Relaxed structures: SrSi

Films of SrSi with (001) faces were cut to different thicknesses. Each has the bulk's composition, and bare surfaces. The in-plane lattice was held at the bulk's, and all atoms relaxed.

The (001) surface of SrSi (Cmcm), 4.1 Å film, relaxed in PBE (GPAW):
4
Lattice="4.8188 0 0 -2.4094 5.7006 0 0 0 15.026" pbc="T T F"
Sr 2.409 1.547 6.363
Si 2.409 4.896 6.672
Si 0 0.805 8.354
Sr 0 4.153 8.663

The (001) surface of SrSi (Cmcm), 16.2 Å film, relaxed in PBE (GPAW):
16
Lattice="4.8188 0 0 -2.4094 5.7006 0 0 0 27.1817" pbc="T T F"
Sr 2.409 1.465 6.211
Si 2.409 5.001 6.5
Sr 0 4.054 8.381
Si 0 0.663 8.487
Sr 2.409 1.584 10.477
Si 2.409 4.993 10.54
Si 0 0.72 12.58
Sr 0 4.117 12.553
Sr 2.409 1.584 14.629
Si 2.409 4.98 14.601
Si 0 0.708 16.642
Sr 0 4.117 16.705
Si 2.409 5.038 18.694
Sr 2.409 1.647 18.801
Si 0 0.699 20.682
Sr 0 4.235 20.971
